Relaxed structures: Tl2SbCl

In Tl2SbCl, every Tl atom was replaced by Al or Ga. Each began in the structure of Tl2SbCl, and the atoms and the lattice relaxed within its symmetry.

Al2SbCl (P-6m2), held on the lattice of Tl2SbCl, relaxed in rev-vdW-DF2 (VASP):
{"group": "P-6m2", "cell": {"a": 3.511, "c": 23.09}, "sites": [["Al", "2g", 0, 0, 0.0553], ["Al", "2h", "1/3", "2/3", 0.3543], ["Cl", "2g", 0, 0, 0.2824], ["Sb", "2h", "1/3", "2/3", 0.135]]}
